Relaxed structures: AgCd

In AgCd, every Cd atom was replaced by Al, Zn or In. Each began in the structure of AgCd, and the atoms and the lattice relaxed within its symmetry.

AgCd (Fd-3m), unstable to distortion according to a learned potential, relaxed in PBEsol (VASP):
{"group": "Fd-3m", "origin": 2, "cell": {"a": 6.628}, "sites": [["Ag", "8a", 0.125, 0.125, 0.125], ["Cd", "8b", 0.125, 0.125, 0.625]]}

AgAl (Fd-3m), unstable to distortion according to a learned potential, relaxed in PBEsol (VASP):
{"group": "Fd-3m", "origin": 2, "cell": {"a": 6.44}, "sites": [["Ag", "8a", 0.125, 0.125, 0.125], ["Al", "8b", 0.125, 0.125, 0.625]]}

AgAl (Fd-3m), unstable to distortion according to a learned potential, relaxed in LDA (GPAW):
{"group": "Fd-3m", "origin": 2, "cell": {"a": 6.376}, "sites": [["Ag", "8a", 0.125, 0.125, 0.125], ["Al", "8b", 0.125, 0.125, 0.625]]}

AgAl (Fd-3m), unstable to distortion according to a learned potential, relaxed in r2SCAN (VASP):
{"group": "Fd-3m", "origin": 2, "cell": {"a": 6.469}, "sites": [["Ag", "8a", 0.125, 0.125, 0.125], ["Al", "8b", 0.125, 0.125, 0.625]]}

AgZn (Fd-3m), unstable to distortion according to a learned potential, relaxed in PBEsol (VASP):
{"group": "Fd-3m", "origin": 2, "cell": {"a": 6.267}, "sites": [["Ag", "8a", 0.125, 0.125, 0.125], ["Zn", "8b", 0.125, 0.125, 0.625]]}

AgIn (Fd-3m), unstable to distortion according to a learned potential, relaxed in PBEsol (VASP):
{"group": "Fd-3m", "origin": 2, "cell": {"a": 6.877}, "sites": [["Ag", "8a", 0.125, 0.125, 0.125], ["In", "8b", 0.125, 0.125, 0.625]]}

AgIn (Fd-3m), unstable to distortion according to a learned potential, relaxed in LDA (GPAW):
{"group": "Fd-3m", "origin": 2, "cell": {"a": 6.768}, "sites": [["Ag", "8a", 0.125, 0.125, 0.125], ["In", "8b", 0.125, 0.125, 0.625]]}

AgIn (Fd-3m), unstable to distortion according to a learned potential, relaxed in r2SCAN (VASP):
{"group": "Fd-3m", "origin": 2, "cell": {"a": 6.957}, "sites": [["Ag", "8a", 0.125, 0.125, 0.125], ["In", "8b", 0.125, 0.125, 0.625]]}

AgZn (Fd-3m), held on the lattice of AgCd, relaxed in PBEsol (VASP):
{"group": "Fd-3m", "origin": 2, "cell": {"a": 6.628}, "sites": [["Ag", "8a", 0.125, 0.125, 0.125], ["Zn", "8b", 0.125, 0.125, 0.625]]}

AgZn (Fd-3m), held on the lattice of AgCd, relaxed in LDA (GPAW):
{"group": "Fd-3m", "origin": 2, "cell": {"a": 6.523}, "sites": [["Ag", "8a", 0.125, 0.125, 0.125], ["Zn", "8b", 0.125, 0.125, 0.625]]}

AgZn (Fd-3m), held on the lattice of AgCd, relaxed in r2SCAN (VASP):
{"group": "Fd-3m", "origin": 2, "cell": {"a": 6.705}, "sites": [["Ag", "8a", 0.125, 0.125, 0.125], ["Zn", "8b", 0.125, 0.125, 0.625]]}
